Relaxed structures: SnF2

The crystal structure of SnF2 was changed from P41212 to fluorite, rutile or P212121. The composition was held, and the atoms and the lattice relaxed within each structure's symmetry.

SnF2 (Fm-3m), unstable to distortion according to a learned potential, relaxed in PBE (VASP):
{"group": "Fm-3m", "cell": {"a": 5.893}, "sites": [["F", "8c", 0.25, 0.25, 0.25], ["Sn", "4a", 0, 0, 0]]}
